Relaxed structures: CoAu2AgIn

In CoAu2AgIn, one Co atom in 6 was replaced by Al, Ru or Pd. All runs used one cell of 30 atoms, in which the atoms and the lattice relaxed.

Al substituting for Co in CoAu2AgIn (P3m1), 1 in 6, spin-polarized, relaxed in PBEsol:
{"group": "P31m", "cell": {"a": 7.545, "c": 11.037}, "sites": [["Ag", "1a", 0, 0, 0.2923], ["Ag", "1a", 0, 0, 0.7918], ["Ag", "2b", "1/3", "2/3", 0.3141], ["Ag", "2b", "1/3", "2/3", 0.8185], ["Al", "1a", 0, 0, 0.5366], ["Au", "3c", 0, 0.3243, 0.9247], ["Au", "3c", 0, 0.3319, 0.4235], ["Au", "3c", 0, 0.6634, 0.0321], ["Au", "3c", 0, 0.6686, 0.5309], ["Co", "1a", 0, 0, 0.0474], ["Co", "2b", "1/3", "2/3", 0.0645], ["Co", "2b", "1/3", "2/3", 0.566], ["In", "3c", 0, 0.3392, 0.1768], ["In", "3c", 0, 0.3581, 0.6805]]}

Al substituting for Co in CoAu2AgIn (P3m1), 1 in 6, spin-polarized, relaxed in r2SCAN (doubtful):
{"group": "P31m", "cell": {"a": 7.683, "c": 11.13}, "sites": [["Ag", "1a", 0, 0, 0.2163], ["Ag", "1a", 0, 0, 0.7112], ["Ag", "2b", "1/3", "2/3", 0.1823], ["Ag", "2b", "1/3", "2/3", 0.6852], ["Al", "1a", 0, 0, 0.4702], ["Au", "3c", 0, 0.331, 0.4618], ["Au", "3c", 0, 0.3367, 0.9629], ["Au", "3c", 0, 0.6727, 0.5787], ["Au", "3c", 0, 0.6798, 0.0777], ["Co", "1a", 0, 0, 0.9589], ["Co", "2b", "1/3", "2/3", 0.433], ["Co", "2b", "1/3", "2/3", 0.9332], ["In", "3c", 0, 0.6487, 0.3205], ["In", "3c", 0, 0.6623, 0.8239]]}

Al substituting for Co in CoAu2AgIn (P3m1), 1 in 6, spin-polarized, relaxed in HISS (doubtful):
{"group": "P31m", "cell": {"a": 7.778, "c": 11.087}, "sites": [["Ag", "1a", 0, 0, 0.2864], ["Ag", "1a", 0, 0, 0.7805], ["Ag", "2b", "1/3", "2/3", 0.3186], ["Ag", "2b", "1/3", "2/3", 0.8193], ["Al", "1a", 0, 0, 0.5281], ["Au", "3c", 0, 0.3227, 0.9223], ["Au", "3c", 0, 0.3253, 0.4223], ["Au", "3c", 0, 0.6633, 0.0362], ["Au", "3c", 0, 0.6698, 0.5379], ["Co", "1a", 0, 0, 0.0323], ["Co", "2b", "1/3", "2/3", 0.0705], ["Co", "2b", "1/3", "2/3", 0.5691], ["In", "3c", 0, 0.3401, 0.1762], ["In", "3c", 0, 0.3502, 0.6776]]}

Al substituting for Co in CoAu2AgIn (P3m1), 1 in 6, spin-polarized, relaxed in HSE06 (doubtful):
{"group": "P31m", "cell": {"a": 7.767, "c": 11.135}, "sites": [["Ag", "1a", 0, 0, 0.2069], ["Ag", "1a", 0, 0, 0.704], ["Ag", "2b", "1/3", "2/3", 0.183], ["Ag", "2b", "1/3", "2/3", 0.6844], ["Al", "1a", 0, 0, 0.4634], ["Au", "3c", 0, 0.3303, 0.4659], ["Au", "3c", 0, 0.3366, 0.9701], ["Au", "3c", 0, 0.6713, 0.5781], ["Au", "3c", 0, 0.6735, 0.0782], ["Co", "1a", 0, 0, 0.9463], ["Co", "2b", "1/3", "2/3", 0.433], ["Co", "2b", "1/3", "2/3", 0.9308], ["In", "3c", 0, 0.6513, 0.322], ["In", "3c", 0, 0.6643, 0.8247]]}

Ru substituting for Co in CoAu2AgIn (P3m1), 1 in 6, spin-polarized, relaxed in PBEsol:
{"group": "P31m", "cell": {"a": 7.532, "c": 11.051}, "sites": [["Ag", "1a", 0, 0, 0.1838], ["Ag", "1a", 0, 0, 0.6985], ["Ag", "2b", "1/3", "2/3", 0.1901], ["Ag", "2b", "1/3", "2/3", 0.6877], ["Au", "3c", 0, 0.3315, 0.9692], ["Au", "3c", 0, 0.3455, 0.4749], ["Au", "3c", 0, 0.6639, 0.0754], ["Au", "3c", 0, 0.6752, 0.5779], ["Co", "1a", 0, 0, 0.9395], ["Co", "2b", "1/3", "2/3", 0.4366], ["Co", "2b", "1/3", "2/3", 0.9397], ["In", "3c", 0, 0.6616, 0.8236], ["In", "3c", 0, 0.6714, 0.3223], ["Ru", "1a", 0, 0, 0.4402]]}

Ru substituting for Co in CoAu2AgIn (P3m1), 1 in 6, spin-polarized, relaxed in r2SCAN (doubtful):
{"group": "P31m", "cell": {"a": 7.679, "c": 11.154}, "sites": [["Ag", "1a", 0, 0, 0.1818], ["Ag", "1a", 0, 0, 0.6967], ["Ag", "2b", "1/3", "2/3", 0.1895], ["Ag", "2b", "1/3", "2/3", 0.6862], ["Au", "3c", 0, 0.3322, 0.9703], ["Au", "3c", 0, 0.3472, 0.4767], ["Au", "3c", 0, 0.663, 0.0793], ["Au", "3c", 0, 0.677, 0.58], ["Co", "1a", 0, 0, 0.9357], ["Co", "2b", "1/3", "2/3", 0.4313], ["Co", "2b", "1/3", "2/3", 0.9336], ["In", "3c", 0, 0.6655, 0.8243], ["In", "3c", 0, 0.6814, 0.3244], ["Ru", "1a", 0, 0, 0.4401]]}

Pd substituting for Co in CoAu2AgIn (P3m1), 1 in 6, spin-polarized, relaxed in PBEsol:
{"group": "P31m", "cell": {"a": 7.547, "c": 11.041}, "sites": [["Ag", "1a", 0, 0, 0.3109], ["Ag", "1a", 0, 0, 0.8249], ["Ag", "2b", "1/3", "2/3", 0.3089], ["Ag", "2b", "1/3", "2/3", 0.8087], ["Au", "3c", 0, 0.3305, 0.0296], ["Au", "3c", 0, 0.3424, 0.5215], ["Au", "3c", 0, 0.6613, 0.924], ["Au", "3c", 0, 0.6695, 0.4211], ["Co", "1a", 0, 0, 0.0674], ["Co", "2b", "1/3", "2/3", 0.059], ["Co", "2b", "1/3", "2/3", 0.5608], ["In", "3c", 0, 0.6634, 0.677], ["In", "3c", 0, 0.6657, 0.1756], ["Pd", "1a", 0, 0, 0.5758]]}
